Hexagonal Sr4PdCuZn2 from first principles

This crystal was derived from Ba4PdCuZn2 (P-6m2) by replacing Ba by Sr.

How was it computed?
rVV10: plane-wave DFT, gave the structure
HSE06+D3(BJ): hybrid DFT, relaxed for itself
r2SCAN+D3(BJ): meta-GGA DFT, relaxed for itself

Computing times, on virtual CPUs of a shared AMD EPYC server
Method | k-points | One run
rVV10 | 9×9×2 | 62 s on 1 CPU
r2SCAN+D3(BJ) | 9×9×2 | 60 s on 1 CPU
HSE03 | 7×7×2 | 69 s on 4 CPUs
HSE06+D3(BJ) | 7×7×2 | 81 s on 4 CPUs
One run is the wall time to compute the 8-atom cell from scratch, at fixed geometry with those k-points, plus any analysis of its bands, orbitals and charges, which differs between methods.

HSE06+D3(BJ): In tests on layered crystals, this functional made a layer's own lattice about 1% too small, and put the layers about 3% too close. HSE06+D3(BJ) tends to make a metal's bands too wide and its moments too large, so a GGA is often nearer to measurement. The density of states is a broadened average over interpolated bands, and can be 20% or more from the value at the Fermi level itself. The geometry comes from the rVV10 functional, which tends to make lattice constants too large, by up to about 3%.

Where are the atoms?
data_Sr4PdCuZn2
_symmetry_space_group_name_H-M 'P-6m2'
_symmetry_Int_Tables_number 187
_cell_length_a 4.451
_cell_length_b 4.451
_cell_length_c 15.434
_cell_angle_alpha 90
_cell_angle_beta 90
_cell_angle_gamma 120
loop_
_atom_site_label
_atom_site_fract_x
_atom_site_fract_y
_atom_site_fract_z
Cu1 0.3333 0.6667 0.5
Zn1 0.6667 0.3333 0
Zn2 0 0 0.5
Pd1 0.3333 0.6667 0
Sr1 0.6667 0.3333 0.3685
Sr2 0 0 0.1326

What does the calculation predict?
Formation energy (eV/atom): rVV10 gives −0.330, HSE06+D3(BJ) gives −0.227, r2SCAN+D3(BJ) gives −0.271
Volume per atom (Å³): rVV10 gives 33.11, HSE06+D3(BJ) gives 31.56, r2SCAN+D3(BJ) gives 32.44
Bulk modulus (GPa): rVV10 gives 24, r2SCAN+D3(BJ) gives 25
Density of states at E_F (states/eV per atom): rVV10 gives 0.77, HSE06+D3(BJ) gives 0.66, r2SCAN+D3(BJ) gives 0.73

It has no band gap in rVV10. It has none in HSE03 or HSE06+D3(BJ) either.

What is known of its stability?
At 0 K, rVV10 finds no imaginary vibration at the zone centre.